Relaxed structures: CrV3P4

In CrV3P4, every Cr atom was replaced by Fe, Co or W. Each began in the structure of CrV3P4, and the atoms and the lattice relaxed within its symmetry.

FeV3P4 (Pm), spin-polarized, relaxed in PBEsol:
{"group": "Pm", "cell": {"a": 5.327, "b": 3.103, "c": 6.029, "beta": 90.46}, "sites": [["Fe", "1a", 0.9984, 0, 0.9942], ["P", "1a", 0.3171, 0, 0.7439], ["P", "1a", 0.8227, 0, 0.3621], ["P", "1b", 0.1797, 0.5, 0.2334], ["P", "1b", 0.7023, 0.5, 0.8812], ["V", "1a", 0.4932, 0, 0.1143], ["V", "1b", 0.0062, 0.5, 0.6074], ["V", "1b", 0.51, 0.5, 0.4959]]}

CoV3P4 (Pm), relaxed in PBEsol:
{"group": "Pm", "cell": {"a": 5.304, "b": 3.14, "c": 6.014, "beta": 90.65}, "sites": [["Co", "1a", 0.9996, 0, 0.9967], ["P", "1a", 0.3161, 0, 0.7411], ["P", "1a", 0.8204, 0, 0.3647], ["P", "1b", 0.1794, 0.5, 0.2299], ["P", "1b", 0.706, 0.5, 0.8848], ["V", "1a", 0.4937, 0, 0.1134], ["V", "1b", 0.005, 0.5, 0.6041], ["V", "1b", 0.5094, 0.5, 0.4977]]}

CoV3P4 (Pm), relaxed in HSE06:
{"group": "Pm", "cell": {"a": 5.3, "b": 3.166, "c": 5.972, "beta": 90.84}, "sites": [["Co", "1a", 0.0036, 0, 0.9995], ["P", "1a", 0.3134, 0, 0.7372], ["P", "1a", 0.8208, 0, 0.3652], ["P", "1b", 0.1781, 0.5, 0.2272], ["P", "1b", 0.7076, 0.5, 0.887], ["V", "1a", 0.4955, 0, 0.1146], ["V", "1b", 0.0006, 0.5, 0.6047], ["V", "1b", 0.51, 0.5, 0.4969]]}

WV3P4 (Pm), relaxed in PBEsol:
{"group": "Pm", "cell": {"a": 5.494, "b": 3.147, "c": 6.147, "beta": 90.13}, "sites": [["P", "1a", 0.3212, 0, 0.2665], ["P", "1a", 0.8131, 0, 0.6265], ["P", "1b", 0.1974, 0.5, 0.7552], ["P", "1b", 0.6811, 0.5, 0.1355], ["V", "1a", 0.4994, 0, 0.8855], ["V", "1b", 0.0098, 0.5, 0.3846], ["V", "1b", 0.5111, 0.5, 0.5069], ["W", "1a", 0.9964, 0, 0.0067]]}

WV3P4 (Pm), relaxed in HSE06:
{"group": "Pm", "cell": {"a": 5.494, "b": 3.18, "c": 6.09, "beta": 90.11}, "sites": [["P", "1a", 0.322, 0, 0.2693], ["P", "1a", 0.8141, 0, 0.6235], ["P", "1b", 0.1965, 0.5, 0.7576], ["P", "1b", 0.6804, 0.5, 0.1325], ["V", "1a", 0.4994, 0, 0.882], ["V", "1b", 0.0099, 0.5, 0.3825], ["V", "1b", 0.5112, 0.5, 0.5105], ["W", "1a", 0.996, 0, 0.0096]]}
